Relaxed structures: NbZr3O8

Hydrostatic pressure was applied to NbZr3O8. The atoms and the lattice relaxed at each pressure.

NbZr3O8 (P-4m2), at 1.5 GPa, relaxed in PBEsol (VASP):
{"group": "P-4m2", "cell": {"a": 3.566, "c": 10.197}, "sites": [["Nb", "1c", 0.5, 0.5, 0.5], ["O", "2g", 0, 0.5, 0.1491], ["O", "2g", 0, 0.5, 0.402], ["O", "2g", 0, 0.5, 0.6427], ["O", "2g", 0, 0.5, 0.896], ["Zr", "1b", 0.5, 0.5, 0], ["Zr", "2e", 0, 0, 0.2529]]}

NbZr3O8 (P-4m2), at 3 GPa, relaxed in PBEsol (VASP):
{"group": "P-4m2", "cell": {"a": 3.559, "c": 10.161}, "sites": [["Nb", "1c", 0.5, 0.5, 0.5], ["O", "2g", 0, 0.5, 0.1482], ["O", "2g", 0, 0.5, 0.4011], ["O", "2g", 0, 0.5, 0.6418], ["O", "2g", 0, 0.5, 0.8951], ["Zr", "1b", 0.5, 0.5, 0], ["Zr", "2e", 0, 0, 0.2529]]}

NbZr3O8 (P-4m2), at 4.5 GPa, relaxed in PBEsol (VASP):
{"group": "P-4m2", "cell": {"a": 3.553, "c": 10.127}, "sites": [["Nb", "1c", 0.5, 0.5, 0.5], ["O", "2g", 0, 0.5, 0.1473], ["O", "2g", 0, 0.5, 0.4003], ["O", "2g", 0, 0.5, 0.6409], ["O", "2g", 0, 0.5, 0.8942], ["Zr", "1b", 0.5, 0.5, 0], ["Zr", "2e", 0, 0, 0.2529]]}
